Relaxed structures: SnO2

Films of SnO2 with (100) faces were cut to different thicknesses. Each has the bulk's composition, and bare surfaces. The in-plane lattice was held at the bulk's, and all atoms relaxed.

The (100) surface of SnO2 (Pbcn), 4.8 Å film, relaxed in PBE (VASP):
12
Lattice="5.3118 0 0 0 5.83 0 0 0 17.6046" pbc="T T F"
O 3.216 3.911 6.493
O 0.56 4.834 6.493
Sn 1.626 3.639 7.66
Sn 4.282 5.106 7.66
O 5.181 0.812 8.664
O 2.525 2.103 8.664
O 5.181 3.727 8.941
O 2.525 5.018 8.941
Sn 1.626 0.724 9.945
Sn 4.282 2.191 9.945
O 3.216 0.996 11.111
O 0.56 1.919 11.111

The (100) surface of SnO2 (Pbcn), 7.2 Å film, relaxed in PBE (VASP):
18
Lattice="5.3118 0 0 0 5.83 0 0 0 20.0014" pbc="T T F"
O 3.284 3.797 6.515
O 0.628 4.948 6.515
Sn 1.665 3.624 7.646
Sn 4.321 5.121 7.646
O 5.146 0.823 8.823
O 2.49 2.092 8.823
O 5.221 3.638 8.793
O 2.565 5.107 8.793
Sn 1.571 0.6 10.001
Sn 4.226 2.315 10.001
O 3.307 0.823 11.179
O 0.651 2.092 11.179
O 3.232 3.638 11.209
O 0.576 5.107 11.209
Sn 1.476 3.624 12.356
Sn 4.132 5.121 12.356
O 5.169 3.797 13.487
O 2.513 4.948 13.487

The (100) surface of SnO2 (Pbcn), 9.6 Å film, relaxed in PBE (VASP):
24
Lattice="5.3118 0 0 0 5.83 0 0 0 22.3988" pbc="T T F"
O 3.265 3.798 6.503
O 0.609 4.947 6.503
Sn 1.645 3.617 7.633
Sn 4.301 5.128 7.633
O 5.116 0.805 8.849
O 2.46 2.11 8.849
O 5.194 3.642 8.773
O 2.538 5.103 8.773
Sn 1.54 0.554 10.007
Sn 4.196 2.361 10.007
O 3.286 0.831 11.129
O 0.63 2.084 11.129
O 3.286 3.746 11.27
O 0.63 4.999 11.27
Sn 1.54 3.469 12.391
Sn 4.196 5.276 12.391
O 5.116 3.72 13.549
O 2.46 5.025 13.549
O 5.194 0.727 13.626
O 2.538 2.188 13.626
Sn 1.645 0.702 14.765
Sn 4.301 2.213 14.765
O 3.265 0.883 15.896
O 0.609 2.032 15.896
